Computed properties of Hf2Zr2NbVN6 (P3m1)

This crystal was derived from HfZrVN3 (P3m1; itself made from ZrN by substitution) by making a 1 + 1 superlattice of V and Nb (0001) planes.

How was it computed?
The geometry is from PBE (our DFT code, 420 eV cutoff) under symmetry constraints. Single-point runs followed with the hybrid HSE06 (our DFT code). Values from the machine-learned potential PET-OMat-S follow a separate relaxation.

Computing times, on virtual CPUs of a shared Intel Xeon (Granite Rapids) server
Method | k-points | One run
PBE (our DFT code) | 11×11×2 | 2.5 min on 2 CPUs
r2SCAN+rVV10 (VASP) | 11×11×2 | not given
HSE06 (our DFT code) | 6×6×1 | 2.4 min on 6 CPUs
PET-OMat-S | n/a | under 1 s on 1 CPU
One run is the wall time to compute the 12-atom cell from scratch, at fixed geometry with those k-points, plus any analysis of its bands, orbitals and charges, which differs between methods.

Bulk Hf2Zr2NbVN6 (1 + 1 superlattice) was computed with parallel spins. At its relaxed geometry under PBE, the lower of two antiparallel starts ends about 50 meV per magnetic atom lower, so the moment, gap and stability given are not the ground state's.

Where are the atoms?
The crystal is trigonal (P3m1). Its primitive cell in extended XYZ format, in Å:
12
Lattice="3.1848 0 0 -1.5924 2.7581 0 0 0 15.3568" pbc="T T T"
N 0 0 15.325
N 0 0 7.791
N 1.592 0.919 5.247
N 1.592 0.919 12.751
N 0 1.839 2.536
N 0 1.839 10.067
Nb 1.592 0.919 1.274
V 1.592 0.919 9.001
Zr 0 0 3.849
Zr 0 0 11.348
Hf 0 1.839 6.554
Hf 0 1.839 14.076

What does the calculation predict?
Property | Method and value
Formation energy (eV/atom) | PBE gives −1.432, PET-OMat-S gives −1.529
Spin moment per atom (μB) | PBE gives 0.03, HSE06 gives 0.21
Volume per atom (Å³) | PBE gives 11.24, PET-OMat-S gives 11.29
Bulk modulus (GPa) | PET-OMat-S gives 244

It has no band gap in PBE. Local-orbital PBE in the program CP2K has no result, as it didn't converge within the allowed steps.

What is known of its stability?
At 0 K, PET-OMat-S finds it unstable, with imaginary vibration in a supercell of 48 atoms (down to 128i cm⁻¹).